Orthorhombic WV2Re2Al from first principles

This crystal was derived from WMn4Al (F-43m) by replacing Mn by Re, then making a 1 + 1 superlattice of Re and V (110) planes.

r2SCAN: meta-GGA DFT (our DFT code), gave the structure
HSE06: hybrid DFT (our DFT code), relaxed for itself
PBEsol: plane-wave DFT (our DFT code), relaxed for itself
HISS+SOC: hybrid DFT (our DFT code), relaxed for itself

Computing times, on virtual CPUs of a shared AMD EPYC server
Method | k-points | One run
r2SCAN (our DFT code) | 9×9×9 | 79 s on 1 CPU
r2SCAN (VASP) | 9×9×9 | not given
PBEsol (our DFT code) | 9×9×9 | 63 s on 1 CPU
rMS-RPBEl (VASP) | 9×9×9 | not given
r2SCAN+SOC (our DFT code) | 9×9×9 | 1.8 min on 2 CPUs
HSE06 (our DFT code) | 9×9×9 | 96 s on 8 CPUs
HISS+SOC (our DFT code) | 9×9×9 | 10 min on 16 CPUs
PBEsol+DMFT (w2dynamics) | 10×10×10 | not given
One run is the wall time to compute the 6-atom cell from scratch, at fixed geometry with those k-points, plus any analysis of its bands, orbitals and charges, which differs between methods. DMFT's k-points and times are for primitive cells, which can have fewer atoms, and one run covers its bands and all the iterations of its loop.

HSE06 tends to make a metal's bands too wide and its moments too large, so a GGA is often nearer to measurement. HISS+SOC tends to make a metal's bands too wide and its moments too large, so a GGA is often nearer to measurement. HISS is a doubly range-separated hybrid on PBE, with exact exchange only at middle range. The density of states is a broadened average over interpolated bands, and can be 20% or more from the value at the Fermi level itself.

Property | r2SCAN | HSE06 | PBEsol | HISS+SOC
Formation energy (eV/atom) | −0.108 | −0.151 | −0.062 | n/a
Volume per atom (Å³) | 14.76 | 14.63 | 14.57 | 14.56
Density of states within 0.4 eV of E_F (states/eV per atom) | 0.58 | 0.43 | 0.64 | 0.38

It has no band gap in r2SCAN, and the states at the Fermi level are mainly V d and Re d. It has none in HSE06 or HISS+SOC either. Dynamical mean-field theory (PBEsol+DMFT in w2dynamics; U = 4.9 eV and J = 0.64 eV on V d) describes the paramagnet at 600 K. Such results depend on U and J. The paramagnet is a Fermi liquid. It has a mass enhancement of 1.1 and no large unscreened d moment.

At 0 K, the machine-learned potential MACE-MPA-0 finds no imaginary vibration in a supercell of 48 atoms.

data_WV2Re2Al
_symmetry_space_group_name_H-M 'Imm2'
_symmetry_Int_Tables_number 44
_cell_length_a 4.905
_cell_length_b 5.117
_cell_length_c 7.058
_cell_angle_alpha 90
_cell_angle_beta 90
_cell_angle_gamma 90
loop_
_atom_site_label
_atom_site_fract_x
_atom_site_fract_y
_atom_site_fract_z
Al1 0 0.5 0.2501
V1 0.2497 0 0.3761
Re1 0 0.2495 0.6256
W1 0 0 0.9965